Relaxed structures: BaBrI

In BaBrI, a fraction x of the Ba atoms was replaced by Sr. Every composition used one cell of 12 atoms with 4 of these sites, and the atoms and the lattice relaxed.

BaBrI (P4/nmm), relaxed in r2SCAN:
{"group": "P4/nmm", "origin": 2, "cell": {"a": 5.169, "c": 8.764}, "sites": [["Ba", "2c", 0.25, 0.25, 0.7705], ["Br", "2a", 0.25, 0.75, 0], ["I", "2c", 0.25, 0.25, 0.3636]]}

BaBrI (P4/nmm), relaxed in PBEsol:
{"group": "P4/nmm", "origin": 2, "cell": {"a": 5.057, "c": 8.611}, "sites": [["Ba", "2c", 0.25, 0.25, 0.7689], ["Br", "2a", 0.25, 0.75, 0], ["I", "2c", 0.25, 0.25, 0.3627]]}

Ba3SrBr4I4 (I4mm), relaxed in PBEsol:
{"group": "I4mm", "cell": {"a": 7.109, "c": 17.048}, "sites": [["Ba", "2a", 0, 0, 0.3684], ["Ba", "4b", 0, 0.5, 0.1342], ["Br", "8c", 0.2482, 0.2482, 0.7521], ["I", "2a", 0, 0, 0.0623], ["I", "2a", 0, 0, 0.571], ["I", "4b", 0, 0.5, 0.4308], ["Sr", "2a", 0, 0, 0.8597]]}

BaSrBr2I2 (Imma), unstable to distortion according to a learned potential, relaxed in PBEsol:
{"group": "Imma", "cell": {"a": 7.054, "b": 7.08, "c": 16.858}, "sites": [["Ba", "4e", 0, 0.25, 0.6315], ["Br", "8g", 0.25, 0.0035, 0.25], ["I", "4e", 0, 0.25, 0.4285], ["I", "4e", 0, 0.25, 0.9369], ["Sr", "4e", 0, 0.25, 0.1398]]}

BaSr3Br4I4 (I4mm), unstable to distortion according to a learned potential, relaxed in PBEsol:
{"group": "I4mm", "cell": {"a": 7.017, "c": 16.673}, "sites": [["Ba", "2a", 0, 0, 0.1315], ["Br", "8c", 0.2483, 0.2483, 0.752], ["I", "2a", 0, 0, 0.4359], ["I", "2a", 0, 0, 0.928], ["I", "4b", 0, 0.5, 0.0653], ["Sr", "2a", 0, 0, 0.6392], ["Sr", "4b", 0, 0.5, 0.3634]]}

SrBrI (P4/nmm), relaxed in r2SCAN:
{"group": "P4/nmm", "origin": 2, "cell": {"a": 5.026, "c": 8.349}, "sites": [["Br", "2a", 0.25, 0.75, 0], ["I", "2c", 0.25, 0.25, 0.3687], ["Sr", "2c", 0.25, 0.25, 0.7742]]}

SrBrI (P4/nmm), relaxed in PBEsol:
{"group": "P4/nmm", "origin": 2, "cell": {"a": 4.925, "c": 8.237}, "sites": [["Br", "2a", 0.25, 0.75, 0], ["I", "2c", 0.25, 0.25, 0.3677], ["Sr", "2c", 0.25, 0.25, 0.7726]]}
